Relaxed structures: SnGe2SiSe8

One point defect at a time was put into SnGe2SiSe8: Si vacancy; Sn-on-Si antisite; Sn interstitial. The perfect cell has 48 atoms. Its lattice was held, and the atoms relaxed.

SnGe2SiSe8 (P-4), relaxed in r2SCAN+D3(BJ)-ATM:
{"group": "P-4", "cell": {"a": 5.844, "c": 9.793}, "sites": [["Ge", "2g", 0, 0.5, 0.2627], ["Se", "4h", 0.2322, 0.2456, 0.1371], ["Se", "4h", 0.2392, 0.7559, 0.3866], ["Si", "1b", 0, 0, 0.5], ["Sn", "1c", 0.5, 0.5, 0]]}

A neutral Si vacancy in SnGe2SiSe8 (P-4), 48-atom cell, relaxed in HSE06:
47
Lattice="0 12.0597 0 -12.0597 0 0 6.0298 6.0298 9.6812" pbc="T T T"
Sn -3.024 8.875 0.005
Sn -9.242 9.085 0.158
Se -1.254 1.555 1.145
Se -7.224 1.503 1.186
Se -1.42 7.404 1.208
Se -4.591 10.393 1.325
Se -4.477 4.465 1.353
Se -7.513 7.608 1.352
Se -10.902 10.414 1.445
Se -10.436 4.372 1.494
Ge -5.942 2.991 2.49
Ge 0.037 2.965 2.531
Ge -6.041 8.991 2.545
Ge -0.417 9.028 2.813
Se 1.254 7.353 3.606
Se 1.878 13.853 3.576
Se -7.356 4.509 3.652
Se -4.593 13.518 3.723
Se -1.357 4.381 3.799
Se -4.68 7.468 3.765
Se -7.343 10.596 3.755
Se 1.488 11.779 4.748
Si 0.02 5.938 4.819
Si -6.037 5.966 4.825
Se -0.867 11.641 4.828
Si -5.95 12.048 4.828
Se -4.584 4.604 5.934
Se -7.553 7.291 5.903
Se -1.486 7.292 5.901
Se -7.412 13.488 5.882
Se 1.405 4.568 6.013
Se -4.481 10.718 5.967
Se -1.65 13.493 6.081
Ge 2.946 12.225 6.943
Ge 2.998 5.914 7.136
Ge -3.019 5.951 7.124
Ge -3.111 12.114 7.351
Se 4.196 10.449 7.834
Se 1.443 13.465 8.212
Se -1.67 16.491 8.317
Se 1.549 7.291 8.408
Se -4.445 7.381 8.351
Se -1.574 10.666 8.42
Se 4.43 16.558 8.352
Se -4.623 13.349 8.629
Sn 2.997 8.992 9.599
Sn -2.944 8.939 9.673

A neutral Si vacancy in SnGe2SiSe8 (P-4), 48-atom cell, relaxed in PBEsol:
47
Lattice="0 11.6429 0 -11.6429 0 0 5.8215 5.8215 9.7325" pbc="T T T"
Sn -8.976 8.76 0.168
Se -1.197 1.367 1.13
Se -6.94 1.331 1.16
Se -1.33 7.121 1.287
Se -7.237 7.25 1.324
Se -4.423 10.155 1.331
Se -4.312 4.424 1.353
Se -10.07 4.288 1.547
Se -10.54 10.203 1.495
Ge -5.734 2.89 2.472
Ge -5.824 8.687 2.542
Ge 0.011 2.815 2.561
Ge -0.412 8.792 2.889
Se -7.209 4.357 3.643
Se 1.298 7.137 3.629
Se 1.883 13.364 3.614
Se -4.328 13.054 3.715
Se -1.422 4.226 3.824
Se -4.41 7.202 3.761
Se -7.177 10.232 3.794
Se 1.418 11.247 4.723
Si -5.825 5.748 4.823
Si 0.016 5.736 4.836
Se -0.977 11.232 4.844
Si -5.725 11.644 4.853
Se -4.414 4.329 5.92
Se -7.269 7.14 5.916
Se -1.428 7.15 5.931
Se -7.135 13.117 5.925
Se 1.352 4.32 6.032
Se -4.239 10.289 5.959
Se -1.568 13.173 6.17
Ge 2.813 11.767 6.936
Ge -2.925 5.74 7.138
Ge 2.9 5.729 7.165
Ge -2.997 11.743 7.431
Se 4.19 10.113 7.93
Se 1.3 12.988 8.251
Se -1.554 15.837 8.306
Se 1.38 7.026 8.444
Se -4.414 7.077 8.405
Se 4.387 16.013 8.401
Se -1.425 10.307 8.49
Se -4.623 12.792 8.78
Sn 2.894 8.68 9.641
Sn -2.859 8.608 9.725
Sn 2.901 14.391 9.725

A neutral Si vacancy in SnGe2SiSe8 (P-4), 48-atom cell, relaxed in r2SCAN:
47
Lattice="0 11.9372 0 -11.9372 0 0 5.9686 5.9686 9.7228" pbc="T T T"
Sn -9.15 8.995 0.156
Se -7.168 1.452 1.191
Se -1.263 1.474 1.204
Se -1.405 7.305 1.238
Se -7.425 7.499 1.347
Se -4.534 10.319 1.334
Se -4.448 4.447 1.351
Se -10.804 10.359 1.435
Se -10.384 4.357 1.459
Ge -5.895 2.956 2.49
Ge 0.036 2.913 2.556
Ge -5.971 8.896 2.55
Ge -0.423 8.967 2.814
Se 1.875 13.688 3.622
Se -7.319 4.46 3.668
Se 1.27 7.34 3.655
Se -4.521 13.375 3.72
Se -1.363 4.357 3.806
Se -4.597 7.381 3.771
Se -7.292 10.479 3.777
Se 1.455 11.584 4.746
Si -5.972 5.897 4.84
Si 0.025 5.901 4.841
Se -0.918 11.505 4.812
Si -5.881 11.922 4.848
Se -7.459 7.246 5.929
Se -1.474 7.259 5.936
Se -7.323 13.363 5.927
Se -4.531 4.518 5.95
Se 1.4 4.509 6.023
Se -4.408 10.583 5.978
Se -1.633 13.395 6.096
Ge 2.923 12.062 6.977
Ge -2.994 5.892 7.151
Ge 2.974 5.864 7.166
Ge -3.069 12.004 7.38
Se 4.241 10.371 7.957
Se 1.407 13.309 8.236
Se 1.508 7.24 8.422
Se -4.443 7.304 8.375
Se -1.622 16.331 8.354
Se 4.417 16.4 8.394
Se -1.521 10.57 8.462
Se -4.61 13.201 8.669
Sn -2.925 8.854 9.703
Sn 2.98 8.894 9.662
Sn 2.974 14.744 9.719

A neutral Si vacancy in SnGe2SiSe8 (P-4), 48-atom cell, relaxed in r2SCAN+D3(BJ)-ATM:
47
Lattice="0 11.6872 0 -11.6872 0 0 5.8436 5.8436 9.7932" pbc="T T T"
Sn -8.966 8.806 0.162
Se -7.023 1.368 1.192
Se -1.256 1.376 1.232
Se -4.358 4.401 1.349
Se -1.373 7.11 1.265
Se -7.248 7.302 1.34
Se -10.202 4.299 1.443
Se -4.412 10.154 1.357
Se -10.577 10.196 1.458
Ge -5.777 2.892 2.491
Ge 0.03 2.828 2.58
Ge -5.832 8.713 2.565
Ge -0.435 8.796 2.84
Se -7.211 4.369 3.68
Se 1.286 7.214 3.701
Se -4.382 13.096 3.729
Se 1.869 13.377 3.662
Se -1.374 4.264 3.83
Se -4.447 7.225 3.794
Se -7.175 10.256 3.809
Se -0.97 11.274 4.85
Se 1.405 11.294 4.788
Si -5.844 5.766 4.864
Si 0.028 5.78 4.875
Si -5.748 11.676 4.881
Se -4.432 4.369 5.983
Se -7.296 7.136 5.962
Se -1.441 7.153 5.984
Se -4.284 10.329 6.007
Se -7.159 13.126 5.979
Se 1.375 4.371 6.06
Se -1.595 13.179 6.166
Ge 2.862 11.8 7.029
Ge 2.915 5.747 7.213
Ge -2.941 5.769 7.198
Ge -3.001 11.765 7.443
Se 4.22 10.165 8.047
Se 1.337 13.02 8.304
Se -4.408 7.149 8.426
Se -1.555 15.984 8.415
Se 1.431 7.11 8.454
Se -1.442 10.343 8.52
Se 4.372 16.067 8.457
Se -4.567 12.903 8.752
Sn 2.925 8.707 9.733
Sn -2.875 8.663 9.768
Sn 2.916 14.432 9.786

A neutral Sn-on-Si antisite in SnGe2SiSe8 (P-4), 48-atom cell, relaxed in HSE06:
{"group": "I-4", "cell": {"a": 12.06, "c": 19.362}, "sites": [["Ge", "8g", 0.001, 0.2513, 0.1306], ["Ge", "8g", 0.006, 0.7567, 0.6295], ["Se", "8g", 0.1109, 0.1222, 0.6936], ["Se", "8g", 0.1113, 0.3682, 0.5704], ["Se", "8g", 0.1126, 0.6223, 0.1932], ["Se", "8g", 0.1129, 0.122, 0.1919], ["Se", "8g", 0.1148, 0.8675, 0.0661], ["Se", "8g", 0.1189, 0.8777, 0.5649], ["Se", "8g", 0.1195, 0.3712, 0.0691], ["Se", "8g", 0.1272, 0.6351, 0.6875], ["Si", "2c", 0, 0.5, 0.25], ["Si", "4e", 0, 0, 0.2487], ["Sn", "2d", 0, 0.5, 0.75], ["Sn", "8g", 0.2469, 0.2509, 0.5017]]}

A neutral Sn-on-Si antisite in SnGe2SiSe8 (P-4), 48-atom cell, relaxed in PBEsol:
{"group": "I-4", "cell": {"a": 11.643, "c": 19.465}, "sites": [["Ge", "8g", 0.0011, 0.7519, 0.3803], ["Ge", "8g", 0.0068, 0.2567, 0.8795], ["Se", "8g", 0.1102, 0.8769, 0.8203], ["Se", "8g", 0.1121, 0.3767, 0.3148], ["Se", "8g", 0.1129, 0.6189, 0.685], ["Se", "8g", 0.1182, 0.1185, 0.6813], ["Se", "8g", 0.1192, 0.6225, 0.944], ["Se", "8g", 0.1216, 0.1224, 0.4436], ["Se", "8g", 0.1218, 0.622, 0.4417], ["Se", "8g", 0.1352, 0.8627, 0.0626], ["Si", "2b", 0, 0, 0.5], ["Si", "4f", 0, 0.5, 0.0018], ["Sn", "2a", 0, 0, 0], ["Sn", "8g", 0.2474, 0.7505, 0.7519]]}

A neutral Sn-on-Si antisite in SnGe2SiSe8 (P-4), 48-atom cell, relaxed in r2SCAN:
{"group": "I-4", "cell": {"a": 11.937, "c": 19.446}, "sites": [["Ge", "8g", 0.0009, 0.7514, 0.3804], ["Ge", "8g", 0.0062, 0.2566, 0.8794], ["Se", "8g", 0.111, 0.8708, 0.8204], ["Se", "8g", 0.1133, 0.6222, 0.9436], ["Se", "8g", 0.1138, 0.3703, 0.3157], ["Se", "8g", 0.1152, 0.1224, 0.4433], ["Se", "8g", 0.1155, 0.622, 0.4418], ["Se", "8g", 0.1189, 0.8744, 0.3189], ["Se", "8g", 0.1189, 0.3803, 0.8151], ["Se", "8g", 0.1302, 0.1355, 0.9375], ["Si", "2b", 0, 0, 0.5], ["Si", "4f", 0, 0.5, 0.0015], ["Sn", "2a", 0, 0, 0], ["Sn", "8g", 0.2472, 0.7508, 0.7517]]}

A neutral Sn-on-Si antisite in SnGe2SiSe8 (P-4), 48-atom cell, relaxed in r2SCAN+D3(BJ)-ATM:
{"group": "I-4", "cell": {"a": 11.687, "c": 19.586}, "sites": [["Ge", "8g", 0.0009, 0.7515, 0.3803], ["Ge", "8g", 0.0063, 0.2566, 0.8793], ["Se", "8g", 0.1111, 0.8747, 0.8204], ["Se", "8g", 0.113, 0.3745, 0.3154], ["Se", "8g", 0.1158, 0.6194, 0.6846], ["Se", "8g", 0.1171, 0.6222, 0.9435], ["Se", "8g", 0.1185, 0.8787, 0.3187], ["Se", "8g", 0.1192, 0.1225, 0.4434], ["Se", "8g", 0.1194, 0.622, 0.4416], ["Se", "8g", 0.1343, 0.1355, 0.9373], ["Si", "2b", 0, 0, 0.5], ["Si", "4f", 0, 0.5, 0.0015], ["Sn", "2a", 0, 0, 0], ["Sn", "8g", 0.2476, 0.7508, 0.7517]]}

A neutral Sn interstitial in SnGe2SiSe8 (P-4), 48-atom cell, relaxed in HSE06:
49
Lattice="0 12.0597 0 -12.0597 0 0 6.0298 6.0298 9.6812" pbc="T T T"
Sn -3.151 2.944 0.034
Se -11.304 3.552 0.458
Se -4.883 4.375 1.247
Sn -9.175 4.932 1.298
Se -1.371 7.585 1.251
Se -7.323 7.711 1.339
Se -10.61 10.563 1.269
Se -4.532 10.576 1.357
Se -1.935 1.4 1.625
Se -8.198 2.263 1.848
Ge -0.207 2.798 2.421
Ge 0.059 9.043 2.44
Ge -5.942 9.15 2.599
Ge -6.158 3.042 2.723
Se 1.494 7.482 3.553
Se -1.271 4.533 3.667
Se -4.53 7.599 3.731
Se -1.395 10.459 3.693
Se 1.214 13.431 3.712
Se -7.441 10.578 3.76
Se -4.802 13.488 3.801
Se -7.29 4.706 3.991
Si 0.18 5.972 4.67
Si -0.145 11.998 4.832
Si -5.833 6.158 4.928
Si -6.164 12.052 4.939
Se -1.362 7.269 5.722
Se -4.425 4.588 5.774
Se 1.674 4.658 5.787
Se -1.649 13.384 5.836
Se 1.297 10.664 5.994
Se -7.658 13.396 6.012
Se -7.249 7.478 6.125
Se -4.702 10.684 6.052
Ge -2.846 5.846 6.965
Ge 3.199 6.005 7.073
Ge 2.816 12.046 7.191
Ge -3.116 12.065 7.164
Se 1.623 7.345 8.204
Se -1.373 16.468 8.156
Se -3.925 7.363 8.337
Se 4.547 16.588 8.312
Se 1.43 13.546 8.377
Se 4.281 10.704 8.469
Se -4.476 13.468 8.505
Se -1.679 10.858 8.574
Sn -1.441 8.097 8.901
Sn -2.932 15.143 9.656
Sn 3.007 15.078 9.656

A neutral Sn interstitial in SnGe2SiSe8 (P-4), 48-atom cell, relaxed in PBEsol:
49
Lattice="0 11.6429 0 -11.6429 0 0 5.8215 5.8215 9.7325" pbc="T T T"
Sn -3.003 2.821 0.067
Se -10.951 3.352 0.43
Se -4.732 4.31 1.236
Sn -8.869 4.877 1.235
Se -1.302 7.246 1.265
Se -7.001 7.413 1.3
Se -10.259 10.352 1.271
Se -4.355 10.376 1.342
Se -1.897 1.192 1.684
Se -8.006 2.117 1.823
Ge -0.198 2.646 2.466
Ge 0.077 8.758 2.459
Ge -5.706 8.898 2.608
Ge -5.97 2.92 2.703
Se 1.574 7.226 3.567
Se -1.304 4.4 3.667
Se -4.251 7.35 3.706
Se -1.447 10.115 3.715
Se -7.298 10.213 3.785
Se -4.564 12.997 3.809
Se 1.279 12.968 3.812
Se -7.157 4.575 3.958
Si 0.193 5.778 4.7
Si -5.627 5.965 4.895
Si -0.159 11.584 4.907
Si -5.977 11.637 4.981
Se -4.287 4.32 5.726
Se -1.312 7.135 5.749
Se 1.591 4.399 5.862
Se -1.621 13.026 5.902
Se -6.974 7.331 6.121
Se -4.555 10.208 6.085
Se 1.231 10.189 6.056
Se -7.401 13.044 6.06
Ge -2.771 5.636 6.956
Ge 3.144 5.784 7.105
Ge -3.016 11.624 7.239
Ge 2.707 11.632 7.259
Se -1.231 15.893 8.154
Se 1.516 7.055 8.266
Se 4.546 15.978 8.326
Se -3.914 7.09 8.378
Se 1.259 13.077 8.458
Se 4.249 10.369 8.559
Se -1.486 10.479 8.617
Se -4.423 12.91 8.678
Sn -1.394 7.725 8.972
Sn 2.91 14.581 9.696
Sn -2.841 14.664 9.701

A neutral Sn interstitial in SnGe2SiSe8 (P-4), 48-atom cell, relaxed in r2SCAN:
49
Lattice="0 11.9372 0 -11.9372 0 0 5.9686 5.9686 9.7228" pbc="T T T"
Sn -3.109 2.908 0.024
Se -11.202 3.534 0.467
Se -4.806 4.363 1.272
Sn -9.06 4.876 1.321
Se -1.362 7.478 1.258
Se -7.238 7.619 1.343
Se -10.518 10.499 1.28
Se -4.491 10.516 1.351
Se -1.906 1.331 1.604
Se -8.098 2.185 1.856
Ge -0.21 2.752 2.429
Ge 0.05 8.954 2.452
Ge -5.877 9.073 2.605
Ge -6.073 3.005 2.735
Se 1.507 7.406 3.569
Se -1.291 4.485 3.673
Se -4.445 7.527 3.734
Se -1.426 10.352 3.708
Se 1.219 13.291 3.746
Se -7.398 10.477 3.772
Se -4.716 13.337 3.825
Se -7.225 4.651 4.016
Si 0.178 5.904 4.686
Si -5.758 6.102 4.944
Si -0.162 11.87 4.861
Si -6.108 11.929 4.964
Se -1.343 7.224 5.745
Se -4.376 4.512 5.805
Se 1.65 4.573 5.816
Se -1.641 13.277 5.875
Se 1.269 10.521 6.019
Se -7.59 13.296 6.03
Se -7.168 7.434 6.141
Se -4.664 10.544 6.09
Ge -2.81 5.784 6.998
Ge 3.182 5.936 7.099
Ge 2.769 11.931 7.213
Ge -3.102 11.95 7.209
Se 1.585 7.255 8.234
Se -1.318 16.307 8.203
Se 4.546 16.411 8.339
Se -3.914 7.285 8.37
Se 1.37 13.415 8.406
Se 4.257 10.613 8.49
Se -4.479 13.35 8.538
Se -1.637 10.766 8.616
Sn -1.423 8.013 8.945
Sn 2.973 14.93 9.689
Sn -2.909 15.004 9.701

A neutral Sn interstitial in SnGe2SiSe8 (P-4), 48-atom cell, relaxed in r2SCAN+D3(BJ)-ATM:
49
Lattice="0 11.6872 0 -11.6872 0 0 5.8436 5.8436 9.7932" pbc="T T T"
Sn -3.016 2.839 0.022
Se -10.992 3.455 0.493
Se -4.684 4.31 1.283
Sn -8.853 4.797 1.321
Se -1.34 7.285 1.281
Se -7.068 7.448 1.336
Se -10.312 10.339 1.302
Se -4.399 10.365 1.333
Se -1.871 1.234 1.613
Se -7.933 2.079 1.854
Ge -0.211 2.674 2.469
Ge 0.046 8.772 2.484
Ge -5.742 8.911 2.612
Ge -5.928 2.927 2.736
Se 1.524 7.252 3.607
Se -1.309 4.398 3.702
Se -4.301 7.373 3.732
Se -1.451 10.134 3.749
Se -7.289 10.265 3.789
Se 1.231 13.012 3.808
Se -4.566 13.042 3.852
Se -7.111 4.545 4.019
Si 0.177 5.778 4.734
Si -5.635 5.981 4.949
Si -0.171 11.618 4.92
Si -5.983 11.678 5.001
Se -4.296 4.371 5.831
Se -1.315 7.12 5.803
Se 1.608 4.426 5.88
Se -1.611 13.047 5.945
Se -7.018 7.326 6.149
Se 1.236 10.249 6.073
Se -4.567 10.277 6.137
Se -7.434 13.066 6.066
Ge -2.767 5.66 7.039
Ge 3.143 5.8 7.141
Ge -3.05 11.704 7.279
Ge 2.705 11.686 7.261
Se 1.542 7.09 8.293
Se -1.257 15.977 8.27
Se -3.9 7.127 8.422
Se 4.529 16.061 8.391
Se 4.214 10.406 8.541
Se 1.299 13.142 8.47
Se -4.447 13.073 8.614
Se -1.564 10.549 8.677
Sn -1.402 7.806 9.022
Sn 2.921 14.632 9.75
Sn -2.863 14.711 9.773
